Computed properties of ZnScZr2 (P4mm)

ZnScZr2 was derived from MgScZr2 (P4mm) by replacing Mg by Zn.

How was it computed?
Structure relaxed by r2SCAN in our DFT code. Relaxed separately: PBEsol (our DFT code).

Computing times, on virtual CPUs of a shared AMD EPYC server
Method | k-points | One run
r2SCAN (our DFT code) | 13×13×5 | 46 s on 1 CPU
PBEsol (our DFT code) | 13×13×5 | 23 s on 1 CPU
LAK (VASP) | 13×13×5 | not given
MS0 (VASP) | 13×13×5 | not given
HSE06 (our DFT code) | 11×11×4 | 54 s on 4 CPUs
One run is the wall time to compute the 4-atom cell from scratch, at fixed geometry with those k-points, plus any analysis of its bands, orbitals and charges, which differs between methods.

The plasma energy is the unscreened one, from the bands' slopes on the Fermi surface, which was sampled on a fine grid of its own, and not on the k-mesh. It is not the plasmon's energy, which is shifted by transitions between bands. Among metals that have been measured, Drude fits to optical data mostly come within 10% of such values for simple and noble metals. They are up to about 40% lower for transition metals and their compounds, and lower still for strongly correlated ones. The mean over directions is a root mean square, and can be far from the value in any one direction: here the values in the basal plane and along c differ by a factor of up to 1.6. The resistivity is only the part that phonons cause in a perfect, ordered crystal, by the Boltzmann equation with harmonic phonons and no thermal expansion. In tests, half of 74 compounds measured 1.1 to 2 times r2SCAN's value, or 1.2 to 2.1 times PBEsol's, in part from their defects. A quarter measured more, carbides often several times as much, and a few about a third less than was computed. With a mean free path under about 3 nm a real metal's resistivity begins to saturate. That is left out, and may be why PBEsol puts titanium's and vanadium's about 25% high. Vanadium's is 60% high in r2SCAN, which makes its coupling too strong. The mean over directions is the inverse of the mean conductivity, and is near a polycrystal's value.

Where are the atoms?
The crystal is tetragonal (P4mm). Its primitive cell in fractional coordinates:
a, b, c = 3.237, 3.237, 8.071 Å; α, β, γ = 90°, 90°, 90°
Zn 0.5 0.5 0.2537
Sc 0 0 0.0371
Zr 0 0 0.4785
Zr 0.5 0.5 0.7515

What does the calculation predict?
Property | Method and value
Formation energy (eV/atom) | r2SCAN gives −0.173, PBEsol gives −0.163
Volume per atom (Å³) | r2SCAN gives 21.14, PBEsol gives 20.22
Resistivity from phonons at 300 K (mean over directions), in μΩ cm | r2SCAN gives 132, PBEsol gives 97
Drude plasma energy (mean over directions), in eV | r2SCAN gives 2.45, PBEsol gives 2.60

It has no band gap in r2SCAN, and the states at the Fermi level are mainly Zr d and Sc d. It has none in HSE06 either.

What is known of its stability?
At 0 K, r2SCAN finds no imaginary vibration in a supercell of 128 atoms.